Computed properties of Ru2WN3 (P3)

Ru2WN3 was built from Ta2WN3 (P3; itself made from TaN by substitution) by replacing Ta by Ru.

r2SCAN: meta-GGA DFT (VASP), gave the structure
PBEsol: plane-wave DFT (Quantum ESPRESSO), relaxed for itself
PET-OMAD-S: machine-learned potential, relaxed for itself
LAK: meta-GGA DFT (VASP), relaxed for itself

Computing times, on virtual CPUs of a shared Intel Xeon server
Method | k-points | One run
r2SCAN (VASP) | 7×7×6 | not given
r2SCAN (GPAW) | 7×7×6 | 12 min on 8 CPUs
PBEsol (Quantum ESPRESSO) | 7×7×6 | not given
LAK (VASP) | 7×7×6 | not given
HSE06 (VASP) | 4×4×3 | not given
PET-OMAD-S | n/a | under 1 s on 1 CPU
One run is the wall time to compute the 12-atom cell from scratch, at fixed geometry with those k-points, plus any analysis of its bands, orbitals and charges, which differs between methods.

An atom moved by 1.0 Å as the cell relaxed, so its bonds may not be those that it was built with. A machine-learned potential finds that this structure, once disturbed, distorts and gains at least 58 meV per atom.

Trigonal, P3 (No. 143), with a = 5.369 Å, c = 5.722 Å
N 3d (0.3811, 0.0449, 0.025), 3d (0.3850, 0.0486, 0.540)
Ru 1b (1/3, 2/3, 0.099), 1c (2/3, 1/3, 0.283), 1a (0, 0, 0.593), 1b (1/3, 2/3, 0.559)
W 1a (0, 0, 0.999), 1c (2/3, 1/3, 0.773)

At 0 K, PET-OMAD-S finds it unstable, with imaginary vibration at the zone centre (down to 94i cm⁻¹). In r2SCAN it is unstable against its elements.

Property | r2SCAN | PBEsol | PET-OMAD-S | LAK
Formation energy (eV/atom) | 0.217 | 0.199 | 0.180 | 0.203
Volume per atom (Å³) | 11.90 | 11.59 | 11.56 | 12.45

It has no band gap in r2SCAN.